Relaxed structures: Sr2PdIn2Sn4

Films of Sr2PdIn2Sn4 with (101) faces were cut to different thicknesses. Each has the bulk's composition, and bare surfaces. Indices refer to the conventional cell of the ordered crystal (I4/mmm). On the cubic axes of the simpler crystal in which In and Sn aren't told apart, (101) is of the type {111}. The in-plane lattice was held at the bulk's, and all atoms relaxed.

Sr2PdIn2Sn4 (I4/mmm), relaxed in PBEsol:
{"group": "I4/mmm", "cell": {"a": 6.99, "c": 9.75}, "sites": [["In", "4e", 0, 0, 0.2772], ["Pd", "2a", 0, 0, 0], ["Sn", "8h", 0.2269, 0.2269, 0.5], ["Sr", "4d", 0, 0.5, 0.25]]}

Sr2PdIn2Sn4 (I4/mmm), relaxed in r2SCAN+D3(BJ)-ATM:
{"group": "I4/mmm", "cell": {"a": 7.039, "c": 9.779}, "sites": [["In", "4e", 0, 0, 0.2783], ["Pd", "2a", 0, 0, 0], ["Sn", "8h", 0.2263, 0.2263, 0.5], ["Sr", "4d", 0, 0.5, 0.25]]}

The (101) surface of Sr2PdIn2Sn4 (I4/mmm), 5.7 Å film, relaxed in r2SCAN:
9
Lattice="7.0136 0.0082 0 -3.4513 6.1057 0 0 0 16.1494" pbc="T T F"
Sr 6.992 0.021 6.216
Sn -1.498 3.216 6.684
In 1.481 3.232 6.748
Sn 0.026 5.831 6.684
Pd 3.461 2.078 8.075
In 5.441 0.924 9.402
Sn 1.406 0.932 9.465
Sn 3.445 4.431 9.465
Sr -0.07 4.136 9.933

The (101) surface of Sr2PdIn2Sn4 (I4/mmm), 5.7 Å film, relaxed in PBEsol:
9
Lattice="6.9425 0.0002 0 -3.4233 6.0398 0 0 0 16.1494" pbc="T T F"
Sr 6.914 0.017 6.24
Sn -1.503 3.181 6.694
In 1.463 3.193 6.739
Sn 0.011 5.779 6.694
Pd 3.423 2.051 8.075
In 5.384 0.908 9.41
Sn 1.407 0.92 9.455
Sn 3.413 4.362 9.455
Sr -0.067 4.085 9.909

The (101) surface of Sr2PdIn2Sn4 (I4/mmm), 5.7 Å film, relaxed in r2SCAN+D3(BJ)-ATM:
9
Lattice="6.9771 0.0076 0 -3.4339 6.0737 0 0 0 16.1494" pbc="T T F"
Sr 6.95 0.024 6.216
Sn -1.495 3.202 6.682
In 1.473 3.214 6.737
Sn 0.021 5.803 6.682
Pd 3.443 2.067 8.075
In 5.412 0.92 9.412
Sn 1.403 0.925 9.467
Sn 3.431 4.405 9.467
Sr -0.064 4.11 9.933

The (101) surface of Sr2PdIn2Sn4 (I4/mmm), 11.4 Å film, relaxed in r2SCAN:
18
Lattice="7.0136 0.0082 0 -3.4513 6.1057 0 0 0 21.8304" pbc="T T F"
Sn -1.235 3.106 6.425
Sn 0.251 5.656 6.425
Sr -3.271 6.001 6.594
In 1.702 3.103 6.901
Pd 3.896 1.825 7.876
Sn 1.637 1.28 9.514
Sn 3.256 4.058 9.514
In 5.669 0.792 9.59
Sr -0.315 4.278 9.689
Sr 3.684 1.948 12.142
In -2.3 5.435 12.24
Sn 0.113 2.168 12.317
Sn 1.732 4.947 12.317
Pd -0.527 4.402 13.955
In 1.667 3.123 14.929
Sr 6.64 0.226 15.236
Sn 3.118 0.57 15.406
Sn 4.604 3.12 15.406

The (101) surface of Sr2PdIn2Sn4 (I4/mmm), 11.4 Å film, relaxed in PBEsol:
18
Lattice="6.9425 0.0002 0 -3.4233 6.0398 0 0 0 21.8304" pbc="T T F"
Sn -1.29 3.09 6.486
Sn 0.195 5.638 6.486
Sr -3.298 5.967 6.655
In 1.649 3.084 6.897
Pd 3.789 1.838 7.947
Sn 1.598 1.175 9.531
Sn 3.285 4.071 9.531
In 5.549 0.812 9.644
Sr -0.245 4.188 9.703
Sr 3.573 1.963 12.128
In -2.221 5.34 12.186
Sn 0.042 2.081 12.299
Sn 1.73 4.977 12.299
Pd -0.461 4.314 13.884
In 1.679 3.067 14.934
Sr 6.625 0.185 15.175
Sn 3.133 0.513 15.344
Sn 4.618 3.061 15.344

The (101) surface of Sr2PdIn2Sn4 (I4/mmm), 11.4 Å film, relaxed in r2SCAN+D3(BJ)-ATM:
18
Lattice="6.9771 0.0076 0 -3.4339 6.0737 0 0 0 21.8304" pbc="T T F"
Sn -1.241 3.089 6.432
Sn 0.244 5.637 6.432
Sr -3.262 5.974 6.619
In 1.689 3.089 6.911
Pd 3.869 1.818 7.906
Sn 1.626 1.259 9.53
Sn 3.25 4.045 9.53
In 5.632 0.792 9.617
Sr -0.302 4.249 9.683
Sr 3.653 1.945 12.148
In -2.281 5.402 12.213
Sn 0.101 2.148 12.301
Sn 1.725 4.934 12.301
Pd -0.518 4.375 13.924
In 1.662 3.105 14.92
Sr 6.613 0.22 15.212
Sn 3.107 0.556 15.398
Sn 4.592 3.104 15.398

The (101) surface of Sr2PdIn2Sn4 (I4/mmm), 17.0 Å film, relaxed in r2SCAN:
27
Lattice="7.0136 0.0082 0 -3.4513 6.1057 0 0 0 27.5114" pbc="T T F"
Sn -0.884 2.944 6.253
Sn 0.566 5.432 6.253
Sr -2.971 5.826 6.577
In 2.031 2.911 6.706
Pd 4.246 1.621 7.576
Sn 2.033 1.15 9.375
Sn 3.564 3.779 9.375
In 5.816 0.706 9.54
Sr 0.016 4.086 9.577
In -1.988 5.253 12.049
Sn -0.06 1.842 12.186
Sn 1.931 5.258 12.186
Sr 3.448 2.086 12.379
Pd -0.092 4.148 13.756
Sr 6.834 0.113 15.132
Sn 3.327 0.349 15.325
Sn 4.899 3.047 15.325
In 1.804 3.043 15.463
Sr -0.199 4.211 17.935
In 4.466 1.493 17.972
Sn 1.235 1.041 18.136
Sn 3.265 4.526 18.136
Pd 6.035 0.578 19.935
In -2.215 5.385 20.805
Sr 2.787 2.471 20.934
Sn -0.749 2.865 21.258
Sn 0.7 5.353 21.258

The (101) surface of Sr2PdIn2Sn4 (I4/mmm), 17.0 Å film, relaxed in PBEsol:
27
Lattice="6.9425 0.0002 0 -3.4233 6.0398 0 0 0 27.5114" pbc="T T F"
Sn -1.174 3.023 6.464
Sn 0.31 5.57 6.464
Sr -3.174 5.894 6.701
In 1.757 3.022 6.847
Pd 3.889 1.779 7.902
Sn 1.747 1.12 9.571
Sn 3.406 3.968 9.571
In 5.605 0.78 9.651
Sr -0.11 4.109 9.688
Sn 0.03 1.873 12.219
Sn 1.905 5.09 12.219
In -2.009 5.216 12.183
Sr 3.508 2.001 12.356
Pd -0.096 4.101 13.756
Sr 6.667 0.161 15.155
Sn 3.202 0.289 15.292
In 1.817 2.986 15.328
Sn 4.846 3.112 15.292
Sr -0.082 4.093 17.823
Sn 1.485 1.042 17.941
In 4.57 1.383 17.86
Sn 3.345 4.234 17.941
Pd 6.285 0.383 19.609
In -1.948 5.18 20.664
Sr 2.982 2.308 20.81
Sn -0.502 2.632 21.047
Sn 0.982 5.179 21.047

The (101) surface of Sr2PdIn2Sn4 (I4/mmm), 17.0 Å film, relaxed in r2SCAN+D3(BJ)-ATM:
27
Lattice="6.9771 0.0076 0 -3.4339 6.0737 0 0 0 27.5114" pbc="T T F"
Sn -0.904 2.934 6.272
Sn 0.545 5.421 6.272
Sr -2.968 5.802 6.608
In 1.999 2.908 6.736
Pd 4.199 1.626 7.618
Sn 1.994 1.149 9.413
Sn 3.527 3.78 9.413
In 5.773 0.709 9.561
Sr -0.002 4.074 9.586
In -1.978 5.226 12.055
Sn -0.054 1.837 12.189
Sn 1.918 5.223 12.189
Sr 3.434 2.072 12.392
Pd -0.092 4.126 13.756
Sr 6.793 0.115 15.119
Sn 3.305 0.342 15.322
Sn 4.876 3.038 15.322
In 1.795 3.027 15.456
Sr -0.182 4.179 17.926
In 4.454 1.478 17.951
Sn 1.256 1.03 18.098
Sn 3.267 4.481 18.098
Pd 6.029 0.56 19.893
In -2.182 5.344 20.775
Sr 2.785 2.45 20.903
Sn -0.728 2.831 21.239
Sn 0.721 5.319 21.239

The (101) surface of Sr2PdIn2Sn4 (I4/mmm), 22.7 Å film, relaxed in r2SCAN:
36
Lattice="7.0136 0.0082 0 -3.4513 6.1057 0 0 0 33.1924" pbc="T T F"
Sn -0.664 2.818 6.23
Sn 0.783 5.301 6.23
Sr -2.744 5.694 6.572
In 2.238 2.791 6.686
Pd 4.448 1.503 7.528
Sn 2.248 1.044 9.373
Sn 3.762 3.643 9.373
In 6.012 0.592 9.489
Sr 0.197 3.98 9.566
Sn 0.146 1.698 12.116
In -1.798 5.143 12.082
Sn 2.157 5.149 12.116
Sr 3.639 1.975 12.418
Pd 0.187 3.986 13.638
Sr 6.737 0.169 15.15
Sn 3.228 0.082 15.29
Sn 5.082 3.265 15.29
In 1.986 2.938 15.407
In 4.742 1.332 17.786
Sn 1.646 1.004 17.903
Sn 3.501 4.187 17.903
Sr -0.009 4.1 18.042
Pd 6.542 0.283 19.555
Sr 3.09 2.294 20.775
Sn -0.431 2.563 21.077
In -1.938 5.224 21.11
Sn 1.12 5.226 21.077
Sr 6.532 0.289 23.627
In 0.717 3.677 23.703
Sn 2.966 0.626 23.819
Sn 4.48 3.225 23.819
Pd 2.28 2.766 25.664
In 4.49 1.479 26.506
Sr -0.993 4.673 26.62
Sn 0.378 1.442 26.963
Sn 2.494 5.073 26.963

The (101) surface of Sr2PdIn2Sn4 (I4/mmm), 22.7 Å film, relaxed in PBEsol:
36
Lattice="6.9425 0.0002 0 -3.4233 6.0398 0 0 0 33.1924" pbc="T T F"
Sn -1.052 2.988 6.419
Sn 0.401 5.482 6.419
Sr -3.096 5.849 6.707
In 1.873 2.954 6.766
Pd 4.022 1.702 7.766
Sn 1.859 1.142 9.503
Sn 3.442 3.86 9.503
In 5.632 0.764 9.654
Sr -0.055 4.078 9.668
In -2.029 5.228 12.053
Sn -0.044 1.862 12.233
Sn 1.878 5.16 12.233
Sr 3.436 2.043 12.405
Pd -0.183 4.152 13.716
Sr 6.82 0.071 15.15
Sn 3.322 0.266 15.337
In 1.753 3.024 15.296
Sn 4.926 3.018 15.337
Sn 1.73 1.194 17.856
In 4.902 1.189 17.896
Sn 3.333 3.946 17.856
Sr -0.165 4.141 18.043
Pd 6.838 0.061 19.476
Sr 3.219 2.169 20.787
Sn -0.243 2.35 20.959
Sn 1.355 5.093 20.959
In -1.681 5.025 21.14
Sr 6.711 0.135 23.525
In 1.023 3.449 23.539
Sn 3.213 0.353 23.689
Sn 4.797 3.071 23.689
Pd 2.634 2.511 25.427
In 4.783 1.259 26.426
Sr -0.614 4.403 26.485
Sn 0.765 1.225 26.774
Sn 2.831 4.771 26.774

The (101) surface of Sr2PdIn2Sn4 (I4/mmm), 22.7 Å film, relaxed in r2SCAN+D3(BJ)-ATM:
36
Lattice="6.9771 0.0076 0 -3.4339 6.0737 0 0 0 33.1924" pbc="T T F"
Sn -0.671 2.805 6.267
Sn 0.772 5.282 6.267
Sr -2.734 5.666 6.621
In 2.223 2.778 6.721
Pd 4.416 1.5 7.585
Sn 2.227 1.034 9.421
Sn 3.742 3.634 9.421
In 5.979 0.589 9.532
Sr 0.196 3.959 9.591
Sn 0.143 1.696 12.143
In -1.791 5.116 12.089
Sn 2.139 5.121 12.143
Sr 3.62 1.964 12.439
Pd 0.17 3.974 13.655
Sr 6.718 0.159 15.155
Sn 3.225 0.094 15.299
Sn 5.052 3.229 15.299
In 1.964 2.929 15.41
In 4.729 1.317 17.782
Sn 1.641 1.017 17.893
Sn 3.468 4.152 17.893
Sr -0.025 4.087 18.038
Pd 6.524 0.272 19.537
Sr 3.073 2.282 20.753
Sn -0.427 2.543 21.049
Sn 1.121 5.199 21.049
In -1.927 5.196 21.103
Sr 6.497 0.287 23.601
In 0.714 3.657 23.66
Sn 2.951 0.612 23.771
Sn 4.466 3.212 23.771
Pd 2.277 2.746 25.607
In 4.47 1.468 26.471
Sr -0.984 4.646 26.571
Sn 0.387 1.434 26.925
Sn 2.487 5.037 26.925
